Computed properties of Nb3Pb2 (P4/mbm)

This crystal was derived from Nb3Ge2 (P4/mbm) by replacing Ge by Pb.

How was it computed?
r2SCAN: meta-GGA DFT (VASP), gave the structure
PBEsol: plane-wave DFT (VASP), relaxed for itself
PET-OMat-S: machine-learned potential, relaxed for itself
LDA: plane-wave DFT (GPAW), at the r2SCAN geometry

Computing times, on virtual CPUs of a shared AMD EPYC server
Method | k-points | One run
r2SCAN (VASP) | 5×5×10 | not given
r2SCAN (GPAW) | 5×5×10 | 18 min on 8 CPUs
PBEsol (VASP) | 5×5×10 | not given
LDA (GPAW) | 5×5×10 | 3 min on 4 CPUs
r2SCAN-L (VASP) | 5×5×10 | not given
PET-OMat-S | n/a | under 1 s on 1 CPU
One run is the wall time to compute the 10-atom cell from scratch, at fixed geometry with those k-points, plus any analysis of its bands, orbitals and charges, which differs between methods.

A machine-learned potential finds that this structure, once disturbed, distorts and gains at least 97 meV per atom. The density of states is a broadened average over interpolated bands, and can be 20% or more from the value at the Fermi level itself.

Where are the atoms?
data_Nb3Pb2
_symmetry_space_group_name_H-M 'P4/mbm'
_symmetry_Int_Tables_number 127
_cell_length_a 7.523
_cell_length_b 7.523
_cell_length_c 3.7
_cell_angle_alpha 90
_cell_angle_beta 90
_cell_angle_gamma 90
loop_
_atom_site_label
_atom_site_fract_x
_atom_site_fract_y
_atom_site_fract_z
Pb1 0.1485 0.3515 0
Nb1 0 0 0
Nb2 0.3496 0.1504 0.5

What does the calculation predict?
Property | Method and value
Formation energy (eV/atom) | r2SCAN gives 0.425, PBEsol gives 0.448, PET-OMat-S gives 0.514
Volume per atom (Å³) | r2SCAN gives 20.94, PBEsol gives 20.41, PET-OMat-S gives 21.37
Density of states at E_F (states/eV per atom) | r2SCAN gives 0.68, PBEsol gives 0.77, LDA gives 0.78

It has no band gap in r2SCAN, and the states at the Fermi level are mainly Nb d.

What is known of its stability?
At 0 K, PET-OMat-S finds it unstable against strain. In r2SCAN it is unstable against its elements.